Tetragonal CrHfN2 from first principles

The starting structure is a calculated one from the Alexandria database (agm002292309).

How was it computed?
VASP relaxed the cell in PBEsol, with PBE PAW potentials (N, Cr_pv, Hf_pv), a 520 eV cutoff, Gaussian smearing of 0.1 eV. That geometry also served for the hybrid HSE06 (our DFT code). A copy was also relaxed with the machine-learned potential SevenNet-l3i5.

Computing times, on virtual CPUs of a shared AMD EPYC server
Method | k-points | One run
PBEsol (VASP) | 11×11×11 | not given
r2SCAN+rVV10 (our DFT code) | 11×11×11 | 1.9 min on 1 CPU
HSE06 (our DFT code) | 10×10×10 | 69 s on 16 CPUs
HSEsol (our DFT code) | 6×6×6 | 68 s on 4 CPUs
SevenNet-l3i5 | n/a | under 1 s on 1 CPU
PBEsol+DMFT (w2dynamics) | 8×8×8 | not given
One run is the wall time to compute the 8-atom cell from scratch, at fixed geometry with those k-points, plus any analysis of its bands, orbitals and charges, which differs between methods. DMFT's k-points and times are for primitive cells, which can have fewer atoms, and one run covers its bands and all the iterations of its loop.

The anisotropy is the energy with the spins across an axis, as a mean over such directions, less that with them along it. Here that axis is the crystal's main axis of symmetry. It is the spin-orbit part alone, with no dipolar or shape energy, for a perfectly ordered crystal at 0 K, from the magnetic force theorem on a finer k-mesh than the one listed (in the first method, 20×20×20). In tests on 17 metals, PBEsol gave the measured sign for 16, but came within a factor of two for only 10. HSE06 tends to make a metal's bands too wide and its moments too large, so a GGA is often nearer to measurement. Bulk CrHfN2 was computed with parallel spins. At its relaxed geometry under PBEsol, the lower of two antiparallel starts ends about 100 meV per magnetic atom higher, and no other order was tried.

Where are the atoms?
Tetragonal, I41/amd (No. 141, origin choice 1), with a = 4.361 Å, c = 8.541 Å
N 8e (0, 0, 0.256)
Cr 4b (0, 0, 1/2)
Hf 4a (0, 0, 0)

What does the calculation predict?
Method | Formation energy (eV/atom) | Spin moment per atom (μB) | Volume per atom (Å³) | Magnetocrystalline anisotropy (positive for an easy axis), in meV/atom
PBEsol | −1.273 | 0.64 | 10.15 | −0.022
HSE06 | n/a | 0.71 | n/a | n/a
SevenNet-l3i5 | −1.070 | n/a | 10.45 | n/a

It has no band gap in PBEsol, and the states at the Fermi level are mainly Cr d. It has none in HSE06 either. Dynamical mean-field theory (PBEsol+DMFT in w2dynamics; U = 5.7 eV and J = 0.7 eV on Cr d; a static U of 6 eV on N p) describes the paramagnet at 600 K. Such results depend on U and J, and some true Mott insulators stay metals. The paramagnet is a bad metal, in which d electrons of Cr scatter too strongly to form quasiparticles, so it has no mass enhancement. It has unscreened d moments of up to 2.5 μB.

What is known of its stability?
At 0 K, PBEsol in our DFT code finds no imaginary vibration at the zone centre, though SevenNet-l3i5 finds it unstable, with imaginary vibration at the zone centre (down to 56i cm⁻¹).